Relaxed structures: GeO

Hydrostatic pressure was applied to GeO. The atoms and the lattice relaxed at each pressure.

GeO (P4/nmm), at 0.5 GPa, relaxed in r2SCAN+rVV10 (VASP):
{"group": "P4/nmm", "origin": 2, "cell": {"a": 3.55, "c": 4.27}, "sites": [["Ge", "2c", 0.25, 0.25, 0.241], ["O", "2a", 0.25, 0.75, 0]]}

GeO (P4/nmm), at 0.5 GPa, relaxed in rev-vdW-DF2 (VASP):
{"group": "P4/nmm", "origin": 2, "cell": {"a": 3.599, "c": 4.352}, "sites": [["Ge", "2c", 0.25, 0.25, 0.2392], ["O", "2a", 0.25, 0.75, 0]]}

GeO (P4/nmm), at 0.5 GPa, relaxed in LDA (GPAW):
{"group": "P4/nmm", "origin": 2, "cell": {"a": 3.526, "c": 4.154}, "sites": [["Ge", "2c", 0.25, 0.25, 0.247], ["O", "2a", 0.25, 0.75, 0]]}

GeO (P4/nmm), at 1 GPa, relaxed in r2SCAN+rVV10 (VASP):
{"group": "P4/nmm", "origin": 2, "cell": {"a": 3.545, "c": 4.241}, "sites": [["Ge", "2c", 0.25, 0.25, 0.2426], ["O", "2a", 0.25, 0.75, 0]]}

GeO (P4/nmm), at 1 GPa, relaxed in rev-vdW-DF2 (VASP):
{"group": "P4/nmm", "origin": 2, "cell": {"a": 3.593, "c": 4.313}, "sites": [["Ge", "2c", 0.25, 0.25, 0.2413], ["O", "2a", 0.25, 0.75, 0]]}

GeO (P4/nmm), at 1 GPa, relaxed in LDA (GPAW):
{"group": "P4/nmm", "origin": 2, "cell": {"a": 3.521, "c": 4.13}, "sites": [["Ge", "2c", 0.25, 0.25, 0.2484], ["O", "2a", 0.25, 0.75, 0]]}

GeO (P4/nmm), at 1.5 GPa, relaxed in r2SCAN+rVV10 (VASP):
{"group": "P4/nmm", "origin": 2, "cell": {"a": 3.54, "c": 4.212}, "sites": [["Ge", "2c", 0.25, 0.25, 0.2442], ["O", "2a", 0.25, 0.75, 0]]}

GeO (P4/nmm), at 1.5 GPa, relaxed in rev-vdW-DF2 (VASP):
{"group": "P4/nmm", "origin": 2, "cell": {"a": 3.587, "c": 4.277}, "sites": [["Ge", "2c", 0.25, 0.25, 0.2432], ["O", "2a", 0.25, 0.75, 0]]}

GeO (P4/nmm), at 1.5 GPa, relaxed in LDA (GPAW):
{"group": "P4/nmm", "origin": 2, "cell": {"a": 3.517, "c": 4.107}, "sites": [["Ge", "2c", 0.25, 0.25, 0.2498], ["O", "2a", 0.25, 0.75, 0]]}
